Relaxed structures: NbGaF3

In NbGaF3, every Ga atom was replaced by Al or In. Each began in the structure of NbGaF3, and the atoms and the lattice relaxed within its symmetry.

NbGaF3 (Pm-3m), unstable to distortion according to a learned potential, relaxed in LDA (our DFT code):
{"group": "Pm-3m", "cell": {"a": 4.147}, "sites": [["F", "3c", 0, 0.5, 0.5], ["Ga", "1a", 0, 0, 0], ["Nb", "1b", 0.5, 0.5, 0.5]]}

NbGaF3 (Pm-3m), unstable to distortion according to a learned potential, relaxed in vdW-DF3-opt1 (Quantum ESPRESSO):
{"group": "Pm-3m", "cell": {"a": 4.21}, "sites": [["F", "3c", 0, 0.5, 0.5], ["Ga", "1a", 0, 0, 0], ["Nb", "1b", 0.5, 0.5, 0.5]]}

NbGaF3 (Pm-3m), unstable to distortion according to a learned potential, relaxed in SCAN (VASP):
{"group": "Pm-3m", "cell": {"a": 4.254}, "sites": [["F", "3c", 0, 0.5, 0.5], ["Ga", "1a", 0, 0, 0], ["Nb", "1b", 0.5, 0.5, 0.5]]}

NbGaF3 (Pm-3m), unstable to distortion according to a learned potential, relaxed in HSE06 (our DFT code):
{"group": "Pm-3m", "cell": {"a": 4.242}, "sites": [["F", "3c", 0, 0.5, 0.5], ["Ga", "1a", 0, 0, 0], ["Nb", "1b", 0.5, 0.5, 0.5]]}

NbAlF3 (Pm-3m), unstable to distortion according to a learned potential, relaxed in LDA (our DFT code):
{"group": "Pm-3m", "cell": {"a": 4.168}, "sites": [["Al", "1a", 0, 0, 0], ["F", "3c", 0, 0.5, 0.5], ["Nb", "1b", 0.5, 0.5, 0.5]]}

NbAlF3 (Pm-3m), unstable to distortion according to a learned potential, relaxed in vdW-DF3-opt1 (Quantum ESPRESSO):
{"group": "Pm-3m", "cell": {"a": 4.233}, "sites": [["Al", "1a", 0, 0, 0], ["F", "3c", 0, 0.5, 0.5], ["Nb", "1b", 0.5, 0.5, 0.5]]}

NbAlF3 (Pm-3m), unstable to distortion according to a learned potential, relaxed in HSE06 (our DFT code):
{"group": "Pm-3m", "cell": {"a": 4.251}, "sites": [["Al", "1a", 0, 0, 0], ["F", "3c", 0, 0.5, 0.5], ["Nb", "1b", 0.5, 0.5, 0.5]]}

NbInF3 (Pm-3m), unstable to distortion according to a learned potential, relaxed in LDA (our DFT code):
{"group": "Pm-3m", "cell": {"a": 4.199}, "sites": [["F", "3c", 0, 0.5, 0.5], ["In", "1a", 0, 0, 0], ["Nb", "1b", 0.5, 0.5, 0.5]]}

NbInF3 (Pm-3m), unstable to distortion according to a learned potential, relaxed in vdW-DF3-opt1 (Quantum ESPRESSO):
{"group": "Pm-3m", "cell": {"a": 4.265}, "sites": [["F", "3c", 0, 0.5, 0.5], ["In", "1a", 0, 0, 0], ["Nb", "1b", 0.5, 0.5, 0.5]]}

NbInF3 (Pm-3m), unstable to distortion according to a learned potential, relaxed in HSE06 (our DFT code):
{"group": "Pm-3m", "cell": {"a": 4.299}, "sites": [["F", "3c", 0, 0.5, 0.5], ["In", "1a", 0, 0, 0], ["Nb", "1b", 0.5, 0.5, 0.5]]}

NbAlF3 (Pm-3m), held on the lattice of NbGaF3, relaxed in r2SCAN (our DFT code):
{"group": "Pm-3m", "cell": {"a": 4.238}, "sites": [["Al", "1a", 0, 0, 0], ["F", "3c", 0, 0.5, 0.5], ["Nb", "1b", 0.5, 0.5, 0.5]]}

NbAlF3 (Pm-3m), held on the lattice of NbGaF3, relaxed in PBEsol (VASP):
{"group": "Pm-3m", "cell": {"a": 4.195}, "sites": [["Al", "1a", 0, 0, 0], ["F", "3c", 0, 0.5, 0.5], ["Nb", "1b", 0.5, 0.5, 0.5]]}

NbAlF3 (Pm-3m), held on the lattice of NbGaF3, relaxed in LDA (our DFT code):
{"group": "Pm-3m", "cell": {"a": 4.147}, "sites": [["Al", "1a", 0, 0, 0], ["F", "3c", 0, 0.5, 0.5], ["Nb", "1b", 0.5, 0.5, 0.5]]}

NbAlF3 (Pm-3m), held on the lattice of NbGaF3, relaxed in vdW-DF3-opt1 (Quantum ESPRESSO):
{"group": "Pm-3m", "cell": {"a": 4.21}, "sites": [["Al", "1a", 0, 0, 0], ["F", "3c", 0, 0.5, 0.5], ["Nb", "1b", 0.5, 0.5, 0.5]]}

NbAlF3 (Pm-3m), held on the lattice of NbGaF3, relaxed in HSE06 (our DFT code):
{"group": "Pm-3m", "cell": {"a": 4.242}, "sites": [["Al", "1a", 0, 0, 0], ["F", "3c", 0, 0.5, 0.5], ["Nb", "1b", 0.5, 0.5, 0.5]]}
